Relaxed structures: CF4

In CF4, every C atom was replaced by Si or Ge. Each began in the structure of CF4, and the atoms and the lattice relaxed within its symmetry.

CF4 (Fdd2), relaxed in vdW-DF2 (VASP):
{"group": "Fdd2", "cell": {"a": 8.49, "b": 14.493, "c": 4.204}, "sites": [["C", "8a", 0, 0, 0.9989], ["F", "16b", 0.0395, 0.0729, 0.8131], ["F", "16b", 0.1248, 0.4768, 0.6856]]}

CF4 (Fdd2), relaxed in PBEsol+D3 (SIESTA):
{"group": "Fdd2", "cell": {"a": 8.392, "b": 14.168, "c": 4.171}, "sites": [["C", "8a", 0, 0, 0.9992], ["F", "16b", 0.05, 0.0716, 0.8134], ["F", "16b", 0.1212, 0.4703, 0.6852]]}

SiF4 (Fdd2), unstable to distortion according to a learned potential, relaxed in rev-vdW-DF2 (VASP):
{"group": "Fdd2", "cell": {"a": 8.749, "b": 16.122, "c": 4.346}, "sites": [["F", "16b", 0.0105, 0.4201, 0.7118], ["F", "16b", 0.1039, 0.2565, 0.0389], ["Si", "8a", 0, 0, 0.0022]]}

SiF4 (Fdd2), unstable to distortion according to a learned potential, relaxed in vdW-DF2 (VASP):
{"group": "Fdd2", "cell": {"a": 8.778, "b": 16.019, "c": 4.339}, "sites": [["F", "16b", 0.0115, 0.0809, 0.7865], ["F", "16b", 0.1035, 0.2428, 0.4628], ["Si", "8a", 0, 0, 0.9977]]}

SiF4 (Fdd2), unstable to distortion according to a learned potential, relaxed in r2SCAN+D3(BJ) (VASP):
{"group": "Fdd2", "cell": {"a": 8.372, "b": 16.113, "c": 4.31}, "sites": [["F", "16b", 0.0042, 0.0792, 0.7875], ["F", "16b", 0.0991, 0.2469, 0.4622], ["Si", "8a", 0, 0, 0.9971]]}

SiF4 (Fdd2), unstable to distortion according to a learned potential, relaxed in PBEsol+D3 (SIESTA):
{"group": "Fdd2", "cell": {"a": 8.41, "b": 15.526, "c": 4.085}, "sites": [["F", "16b", 0.0122, 0.0833, 0.7724], ["F", "16b", 0.0979, 0.2424, 0.4773], ["Si", "8a", 0, 0, 0.9971]]}

GeF4 (Fdd2), unstable to distortion according to a learned potential, relaxed in rev-vdW-DF2 (VASP) (doubtful):
{"group": "Fdd2", "cell": {"a": 8.782, "b": 16.767, "c": 4.444}, "sites": [["F", "16b", 0.0029, 0.0834, 0.7735], ["F", "16b", 0.0938, 0.2468, 0.477], ["Ge", "8a", 0, 0, 0.9954]]}

GeF4 (Fdd2), unstable to distortion according to a learned potential, relaxed in vdW-DF2 (VASP):
{"group": "Fdd2", "cell": {"a": 8.933, "b": 16.666, "c": 4.423}, "sites": [["F", "16b", 0.0032, 0.0855, 0.7682], ["F", "16b", 0.0935, 0.2465, 0.4824], ["Ge", "8a", 0, 0, 0.9952]]}

GeF4 (Fdd2), unstable to distortion according to a learned potential, relaxed in r2SCAN+D3(BJ) (VASP) (doubtful: it relaxed to a cell whose proportions differ from the given one's by over 8%):
{"group": "Fdd2", "cell": {"a": 7.921, "b": 17.069, "c": 4.594}, "sites": [["F", "16b", 0.0025, 0.0814, 0.2196], ["F", "16b", 0.0817, 0.2508, 0.0277], ["Ge", "8a", 0, 0, 0.0088]]}

GeF4 (Fdd2), unstable to distortion according to a learned potential, relaxed in PBEsol+D3 (SIESTA) (doubtful: it relaxed to a cell whose proportions differ from the given one's by over 8%):
{"group": "Fdd2", "cell": {"a": 9.024, "b": 16.134, "c": 4.171}, "sites": [["F", "16b", 0.0043, 0.0874, 0.7591], ["F", "16b", 0.0964, 0.2464, 0.4913], ["Ge", "8a", 0, 0, 0.9955]]}
